Relaxed structures: WO3

A uniaxial stress strained WO3 along [001]. Positive strain is tensile. The atoms and the rest of the lattice relaxed, so that the only stress is the imposed one.

WO3 (Pm-3m), -1.6% uniaxial strain along [001], relaxed in LDA (Quantum ESPRESSO):
{"group": "P4/mmm", "cell": {"a": 3.79, "c": 3.726}, "sites": [["O", "1b", 0, 0, 0.5], ["O", "2f", 0, 0.5, 0], ["W", "1a", 0, 0, 0]]}

WO3 (Pm-3m), -0.8% uniaxial strain along [001], relaxed in LDA (Quantum ESPRESSO):
{"group": "P4/mmm", "cell": {"a": 3.788, "c": 3.756}, "sites": [["O", "1b", 0, 0, 0.5], ["O", "2f", 0, 0.5, 0], ["W", "1a", 0, 0, 0]]}

WO3 (Pm-3m), +0.8% uniaxial strain along [001], relaxed in LDA (Quantum ESPRESSO):
{"group": "P4/mmm", "cell": {"a": 3.784, "c": 3.816}, "sites": [["O", "1b", 0, 0, 0.5], ["O", "2f", 0, 0.5, 0], ["W", "1a", 0, 0, 0]]}

WO3 (Pm-3m), +1.6% uniaxial strain along [001], relaxed in LDA (Quantum ESPRESSO):
{"group": "P4/mmm", "cell": {"a": 3.782, "c": 3.847}, "sites": [["O", "1b", 0, 0, 0.5], ["O", "2f", 0, 0.5, 0], ["W", "1a", 0, 0, 0]]}

WO3 (Pm-3m), +1.6% uniaxial strain along [001], other dimensions held, relaxed in LDA (Quantum ESPRESSO):
{"group": "P4/mmm", "cell": {"a": 3.786, "c": 3.847}, "sites": [["O", "1b", 0, 0, 0.5], ["O", "2f", 0, 0.5, 0], ["W", "1a", 0, 0, 0]]}
